Relaxed structures: SrBaH4

One point defect at a time was put into SrBaH4: H vacancy; Sr-on-Ba antisite. The perfect cell has 24 atoms. Its lattice was held, and the atoms relaxed.

A neutral H vacancy in SrBaH4 (P4/mmm), 24-atom cell, relaxed in PBE (GPAW):
23
Lattice="0 8.5949 0 -8.5949 0 0 4.2975 4.2975 6.1421" pbc="T T T"
Ba -8.531 4.297 0.045
Ba -4.361 4.297 0.045
Ba -4.289 8.595 0.018
Ba -0.009 8.595 0.018
H -2.149 4.297 1.54
H -4.313 2.169 1.622
H 0.016 2.169 1.622
H -6.446 4.297 1.565
H -4.313 6.426 1.622
H 0.016 6.426 1.622
H -2.149 8.595 1.629
H -6.446 8.595 1.95
Sr -6.446 2.289 2.984
Sr -6.446 6.306 2.984
Sr -2.149 6.466 3.056
Sr -2.149 10.723 3.056
H -2.149 4.297 4.509
H 2.149 4.297 4.488
H -4.448 6.541 4.503
H 0.151 6.541 4.503
H -2.149 8.595 4.515
H -4.448 10.649 4.503
H 0.151 10.649 4.503

A neutral Sr-on-Ba antisite in SrBaH4 (P4/mmm), 24-atom cell, relaxed in PBE (GPAW):
{"group": "I4/mmm", "cell": {"a": 8.595, "c": 12.284}, "sites": [["Ba", "2b", 0, 0, 0.5], ["Ba", "4c", 0, 0.5, 0], ["H", "16n", 0, 0.2427, 0.1272], ["H", "16n", 0, 0.2508, 0.3668], ["Sr", "2a", 0, 0, 0], ["Sr", "8f", 0.25, 0.25, 0.25]]}
